Relaxed structures: Mo2N

Shear strain was applied to Mo2N between [110] and [001]. The strain is the decrease of the right angle between them, in hundredths of a radian. Only the atoms relaxed in the strained cells.

Mo2N (I41/amd), +1.2% shear strain between [110] and [001], relaxed in r2SCAN (VASP):
{"group": "C2/c", "cell": {"a": 6.025, "b": 6.025, "c": 4.954, "beta": 126.76}, "sites": [["Mo", "8f", 0.234, 0.3758, 0.2229], ["N", "4e", 0, 0.1231, 0.25]]}

Mo2N (I41/amd), +1.2% shear strain between [110] and [001], relaxed in PBEsol (VASP):
{"group": "C2/c", "cell": {"a": 5.962, "b": 5.962, "c": 4.943, "beta": 126.4}, "sites": [["Mo", "8f", 0.2373, 0.3753, 0.2287], ["N", "4e", 0, 0.1231, 0.25]]}

Mo2N (I41/amd), +2.4% shear strain between [110] and [001], relaxed in r2SCAN (VASP):
{"group": "C2/c", "cell": {"a": 6.025, "b": 6.025, "c": 4.925, "beta": 126.33}, "sites": [["Mo", "8f", 0.2319, 0.3764, 0.2228], ["N", "4e", 0, 0.1213, 0.25]]}

Mo2N (I41/amd), +2.4% shear strain between [110] and [001], relaxed in PBEsol (VASP):
{"group": "C2/c", "cell": {"a": 5.963, "b": 5.962, "c": 4.915, "beta": 125.96}, "sites": [["Mo", "8f", 0.2354, 0.3755, 0.2286], ["N", "4e", 0, 0.1215, 0.25]]}

Mo2N (I41/amd), +3.6% shear strain between [110] and [001], relaxed in r2SCAN (VASP):
{"group": "C2/c", "cell": {"a": 6.026, "b": 6.025, "c": 4.896, "beta": 125.89}, "sites": [["Mo", "8f", 0.2302, 0.3768, 0.2227], ["N", "4e", 0, 0.1201, 0.25]]}

Mo2N (I41/amd), +3.6% shear strain between [110] and [001], relaxed in PBEsol (VASP):
{"group": "C2/c", "cell": {"a": 5.963, "b": 5.962, "c": 4.886, "beta": 125.51}, "sites": [["Mo", "8f", 0.2339, 0.3756, 0.2285], ["N", "4e", 0, 0.12, 0.25]]}
